Relaxed structures: YSc2Al2N5

In YSc2Al2N5, one N atom in 20 (site 5 of 5) was replaced by C or O. All runs used one cell of 40 atoms, in which the atoms and the lattice relaxed.

C substituting for N (site 5 of 5) in YSc2Al2N5 (R3m), 1 in 20, relaxed in r2SCAN (VASP):
{"group": "R3m", "cell": {"a": 6.29, "c": 38.025}, "sites": [["Al", "3a", 0, 0, 0.2963], ["Al", "3a", 0, 0, 0.5015], ["Al", "9b", 0.0058, 0.5029, 0.5025], ["Al", "9b", 0.1668, 0.3335, 0.6299], ["C", "3a", 0, 0, 0.1974], ["N", "3a", 0, 0, 0.4032], ["N", "3a", 0, 0, 0.6006], ["N", "3a", 0, 0, 0.8059], ["N", "3a", 0, 0, 0.9924], ["N", "9b", 0.0006, 0.5003, 0.6006], ["N", "9b", 0.1667, 0.3334, 0.7368], ["N", "9b", 0.1668, 0.3336, 0.3258], ["N", "9b", 0.167, 0.3339, 0.5313], ["N", "9b", 0.1683, 0.3366, 0.1384], ["Sc", "3a", 0, 0, 0.1052], ["Sc", "3a", 0, 0, 0.8995], ["Sc", "9b", 0.0001, 0.5001, 0.1046], ["Sc", "9b", 0.1671, 0.3341, 0.2323], ["Y", "3a", 0, 0, 0.6979], ["Y", "9b", 0, 0.5, 0.6979]]}

C substituting for N (site 5 of 5) in YSc2Al2N5 (R3m), 1 in 20, relaxed in PBE (VASP):
{"group": "R3m", "cell": {"a": 6.323, "c": 38.116}, "sites": [["Al", "3a", 0, 0, 0.2036], ["Al", "3a", 0, 0, 0.9986], ["Al", "9b", 0, 0.5, 0.2033], ["Al", "9b", 0.1692, 0.3384, 0.3309], ["C", "3a", 0, 0, 0.3025], ["N", "3a", 0, 0, 0.0968], ["N", "3a", 0, 0, 0.5074], ["N", "3a", 0, 0, 0.6943], ["N", "3a", 0, 0, 0.8995], ["N", "9b", 0.0003, 0.5001, 0.5074], ["N", "9b", 0.0005, 0.5003, 0.3019], ["N", "9b", 0.0034, 0.5017, 0.6952], ["N", "9b", 0.1667, 0.3334, 0.43], ["N", "9b", 0.167, 0.3339, 0.2329], ["Sc", "3a", 0, 0, 0.3949], ["Sc", "3a", 0, 0, 0.6004], ["Sc", "9b", 0.0005, 0.5003, 0.6011], ["Sc", "9b", 0.1667, 0.3334, 0.7288], ["Y", "3a", 0, 0, 0.802], ["Y", "9b", 0.1667, 0.3334, 0.1353]]}

O substituting for N (site 5 of 5) in YSc2Al2N5 (R3m), 1 in 20, relaxed in r2SCAN (VASP):
{"group": "R3m", "cell": {"a": 6.244, "c": 38.215}, "sites": [["Al", "3a", 0, 0, 0.2969], ["Al", "3a", 0, 0, 0.5018], ["Al", "9b", 0.012, 0.506, 0.5004], ["Al", "9b", 0.1674, 0.3348, 0.6305], ["N", "3a", 0, 0, 0.404], ["N", "3a", 0, 0, 0.5993], ["N", "3a", 0, 0, 0.806], ["N", "3a", 0, 0, 0.9914], ["N", "9b", 0.0001, 0.5001, 0.4039], ["N", "9b", 0.0032, 0.5016, 0.8072], ["N", "9b", 0.1669, 0.3338, 0.3248], ["N", "9b", 0.1673, 0.3347, 0.5314], ["N", "9b", 0.1676, 0.3351, 0.933], ["O", "3a", 0, 0, 0.1992], ["Sc", "3a", 0, 0, 0.1045], ["Sc", "3a", 0, 0, 0.8994], ["Sc", "9b", 0.001, 0.5005, 0.1038], ["Sc", "9b", 0.1688, 0.3376, 0.2334], ["Y", "3a", 0, 0, 0.6981], ["Y", "9b", 0.0001, 0.5, 0.6981]]}

O substituting for N (site 5 of 5) in YSc2Al2N5 (R3m), 1 in 20, relaxed in PBE (VASP):
{"group": "R3m", "cell": {"a": 6.278, "c": 38.318}, "sites": [["Al", "3a", 0, 0, 0.297], ["Al", "3a", 0, 0, 0.5018], ["Al", "9b", 0.012, 0.506, 0.5003], ["Al", "9b", 0.1675, 0.335, 0.6306], ["N", "3a", 0, 0, 0.4039], ["N", "3a", 0, 0, 0.5992], ["N", "3a", 0, 0, 0.8057], ["N", "3a", 0, 0, 0.9916], ["N", "9b", 0.0001, 0.5001, 0.4039], ["N", "9b", 0.0032, 0.5016, 0.8069], ["N", "9b", 0.1669, 0.3338, 0.325], ["N", "9b", 0.1673, 0.3346, 0.5315], ["N", "9b", 0.1675, 0.3351, 0.9329], ["O", "3a", 0, 0, 0.1993], ["Sc", "3a", 0, 0, 0.1044], ["Sc", "3a", 0, 0, 0.8994], ["Sc", "9b", 0.001, 0.5005, 0.1037], ["Sc", "9b", 0.1689, 0.3378, 0.2334], ["Y", "3a", 0, 0, 0.6981], ["Y", "9b", 0, 0.5, 0.6982]]}
